Relaxed structures: Ca2WSeO8

A uniaxial stress strained Ca2WSeO8 along [100]. Positive strain is tensile. Indices refer to the conventional cell of the ordered crystal (P2/c). On the tetragonal axes of the simpler crystal in which Se and W aren't told apart, [100] is of the type <100>. The atoms and the rest of the lattice relaxed, so that the only stress is the imposed one.

Ca2WSeO8 (P2/c), relaxed in HSE06 (VASP):
{"group": "P2/c", "cell": {"a": 5.167, "b": 11.532, "c": 5.2, "beta": 90.02}, "sites": [["Ca", "2e", 0, 0.1251, 0.25], ["Ca", "2f", 0.5, 0.3757, 0.25], ["O", "4g", 0.1416, 0.2964, 0.9748], ["O", "4g", 0.2316, 0.4522, 0.6156], ["O", "4g", 0.252, 0.0423, 0.8951], ["O", "4g", 0.3577, 0.2087, 0.4937], ["Se", "2e", 0, 0.3752, 0.75], ["W", "2f", 0.5, 0.1277, 0.75]]}

Ca2WSeO8 (P2/c), relaxed in PBEsol (VASP):
{"group": "P2/c", "cell": {"a": 5.124, "b": 11.405, "c": 5.182, "beta": 90.23}, "sites": [["Ca", "2e", 0, 0.3756, 0.25], ["Ca", "2f", 0.5, 0.1242, 0.25], ["O", "4g", 0.1498, 0.2065, 0.525], ["O", "4g", 0.2343, 0.0462, 0.8911], ["O", "4g", 0.2504, 0.4585, 0.6029], ["O", "4g", 0.3531, 0.2897, 0.0108], ["Se", "2e", 0, 0.1255, 0.75], ["W", "2f", 0.5, 0.3703, 0.75]]}

Ca2WSeO8 (P2/c), +0.75% uniaxial strain along [100], relaxed in HSE06 (VASP):
{"group": "P2/c", "cell": {"a": 5.205, "b": 11.513, "c": 5.184, "beta": 90.22}, "sites": [["Ca", "2e", 0, 0.1254, 0.25], ["Ca", "2f", 0.5, 0.3756, 0.25], ["O", "4g", 0.1398, 0.2962, 0.9763], ["O", "4g", 0.2308, 0.4521, 0.6168], ["O", "4g", 0.2529, 0.0418, 0.8959], ["O", "4g", 0.3588, 0.2087, 0.4942], ["Se", "2e", 0, 0.3751, 0.75], ["W", "2f", 0.5, 0.1265, 0.75]]}

Ca2WSeO8 (P2/c), +0.75% uniaxial strain along [100], relaxed in PBEsol (VASP):
{"group": "P2/c", "cell": {"a": 5.163, "b": 11.388, "c": 5.162, "beta": 90.04}, "sites": [["Ca", "2e", 0, 0.1249, 0.25], ["Ca", "2f", 0.5, 0.3756, 0.25], ["O", "4g", 0.1478, 0.2934, 0.9772], ["O", "4g", 0.2337, 0.4536, 0.6101], ["O", "4g", 0.2513, 0.0405, 0.8991], ["O", "4g", 0.3541, 0.2101, 0.4905], ["Se", "2e", 0, 0.3745, 0.75], ["W", "2f", 0.5, 0.1277, 0.75]]}

Ca2WSeO8 (P2/c), +0.75% uniaxial strain along [100], relaxed in r2SCAN (VASP):
{"group": "P2/c", "cell": {"a": 5.196, "b": 11.462, "c": 5.172, "beta": 90.21}, "sites": [["Ca", "2e", 0, 0.1257, 0.25], ["Ca", "2f", 0.5, 0.3761, 0.25], ["O", "4g", 0.143, 0.2951, 0.9774], ["O", "4g", 0.2322, 0.4528, 0.6142], ["O", "4g", 0.252, 0.0409, 0.8987], ["O", "4g", 0.3563, 0.2094, 0.4925], ["Se", "2e", 0, 0.3749, 0.75], ["W", "2f", 0.5, 0.1266, 0.75]]}

Ca2WSeO8 (P2/c), +1.5% uniaxial strain along [100], relaxed in HSE06 (VASP):
{"group": "P2/c", "cell": {"a": 5.244, "b": 11.495, "c": 5.167, "beta": 90.47}, "sites": [["Ca", "2e", 0, 0.1259, 0.25], ["Ca", "2f", 0.5, 0.3754, 0.25], ["O", "4g", 0.138, 0.296, 0.9782], ["O", "4g", 0.2301, 0.4519, 0.6181], ["O", "4g", 0.2538, 0.041, 0.8974], ["O", "4g", 0.3598, 0.2085, 0.4953], ["Se", "2e", 0, 0.3751, 0.75], ["W", "2f", 0.5, 0.1249, 0.75]]}

Ca2WSeO8 (P2/c), +1.5% uniaxial strain along [100], relaxed in PBEsol (VASP):
{"group": "P2/c", "cell": {"a": 5.201, "b": 11.371, "c": 5.143, "beta": 90.33}, "sites": [["Ca", "2e", 0, 0.1253, 0.25], ["Ca", "2f", 0.5, 0.3754, 0.25], ["O", "4g", 0.1459, 0.2934, 0.9792], ["O", "4g", 0.2331, 0.4534, 0.6113], ["O", "4g", 0.2522, 0.0397, 0.9012], ["O", "4g", 0.355, 0.2098, 0.4917], ["Se", "2e", 0, 0.3746, 0.75], ["W", "2f", 0.5, 0.1259, 0.75]]}

Ca2WSeO8 (P2/c), +1.5% uniaxial strain along [100], relaxed in r2SCAN (VASP):
{"group": "P2/c", "cell": {"a": 5.235, "b": 11.443, "c": 5.155, "beta": 90.44}, "sites": [["Ca", "2e", 0, 0.126, 0.25], ["Ca", "2f", 0.5, 0.3759, 0.25], ["O", "4g", 0.1416, 0.2949, 0.9789], ["O", "4g", 0.2314, 0.4526, 0.6151], ["O", "4g", 0.253, 0.0404, 0.9001], ["O", "4g", 0.357, 0.2093, 0.4933], ["Se", "2e", 0, 0.3749, 0.75], ["W", "2f", 0.5, 0.1254, 0.75]]}

Ca2WSeO8 (P2/c), +2.25% uniaxial strain along [100], relaxed in HSE06 (VASP):
{"group": "P2/c", "cell": {"a": 5.283, "b": 11.471, "c": 5.155, "beta": 90.62}, "sites": [["Ca", "2e", 0, 0.126, 0.25], ["Ca", "2f", 0.5, 0.3751, 0.25], ["O", "4g", 0.1371, 0.2957, 0.9788], ["O", "4g", 0.2291, 0.4518, 0.6188], ["O", "4g", 0.255, 0.0408, 0.8978], ["O", "4g", 0.3603, 0.2085, 0.4954], ["Se", "2e", 0, 0.375, 0.75], ["W", "2f", 0.5, 0.1244, 0.75]]}

Ca2WSeO8 (P2/c), +2.25% uniaxial strain along [100], relaxed in PBEsol (VASP):
{"group": "P2/c", "cell": {"a": 5.24, "b": 11.357, "c": 5.125, "beta": 90.61}, "sites": [["Ca", "2e", 0, 0.1256, 0.25], ["Ca", "2f", 0.5, 0.3751, 0.25], ["O", "4g", 0.1443, 0.2933, 0.9809], ["O", "4g", 0.2323, 0.4532, 0.6124], ["O", "4g", 0.2533, 0.0389, 0.9034], ["O", "4g", 0.3557, 0.2095, 0.4929], ["Se", "2e", 0, 0.3747, 0.75], ["W", "2f", 0.5, 0.1241, 0.75]]}

Ca2WSeO8 (P2/c), +2.25% uniaxial strain along [100], relaxed in r2SCAN (VASP):
{"group": "P2/c", "cell": {"a": 5.273, "b": 11.426, "c": 5.139, "beta": 90.67}, "sites": [["Ca", "2e", 0, 0.1261, 0.25], ["Ca", "2f", 0.5, 0.3757, 0.25], ["O", "4g", 0.1403, 0.2948, 0.9803], ["O", "4g", 0.2305, 0.4524, 0.616], ["O", "4g", 0.2541, 0.0398, 0.9016], ["O", "4g", 0.3577, 0.2092, 0.494], ["Se", "2e", 0, 0.3749, 0.75], ["W", "2f", 0.5, 0.1241, 0.75]]}

Ca2WSeO8 (P2/c), +2.25% uniaxial strain along [100], other dimensions held, relaxed in HSE06 (VASP):
{"group": "P2/c", "cell": {"a": 5.282, "b": 11.533, "c": 5.201, "beta": 90.01}, "sites": [["Ca", "2e", 0, 0.1255, 0.25], ["Ca", "2f", 0.5, 0.3751, 0.25], ["O", "4g", 0.136, 0.296, 0.9766], ["O", "4g", 0.2292, 0.4516, 0.6184], ["O", "4g", 0.2544, 0.0417, 0.8949], ["O", "4g", 0.3622, 0.2084, 0.4955], ["Se", "2e", 0, 0.3749, 0.75], ["W", "2f", 0.5, 0.1259, 0.75]]}

Ca2WSeO8 (P2/c), +2.25% uniaxial strain along [100], other dimensions held, relaxed in PBEsol (VASP):
{"group": "P2/c", "cell": {"a": 5.24, "b": 11.405, "c": 5.182, "beta": 90.23}, "sites": [["Ca", "2e", 0, 0.3749, 0.25], ["Ca", "2f", 0.5, 0.1248, 0.25], ["O", "4g", 0.1437, 0.2065, 0.5224], ["O", "4g", 0.2323, 0.0468, 0.8884], ["O", "4g", 0.2526, 0.4598, 0.6013], ["O", "4g", 0.3577, 0.2903, 0.0077], ["Se", "2e", 0, 0.1256, 0.75], ["W", "2f", 0.5, 0.3733, 0.75]]}

Ca2WSeO8 (P2/c), +2.25% uniaxial strain along [100], other dimensions held, relaxed in r2SCAN (VASP):
{"group": "P2/c", "cell": {"a": 5.273, "b": 11.48, "c": 5.188, "beta": 90.02}, "sites": [["Ca", "2e", 0, 0.1257, 0.25], ["Ca", "2f", 0.5, 0.3757, 0.25], ["O", "4g", 0.1395, 0.2951, 0.9778], ["O", "4g", 0.2306, 0.4524, 0.6156], ["O", "4g", 0.2535, 0.0408, 0.898], ["O", "4g", 0.3594, 0.2091, 0.4939], ["Se", "2e", 0, 0.3748, 0.75], ["W", "2f", 0.5, 0.1259, 0.75]]}
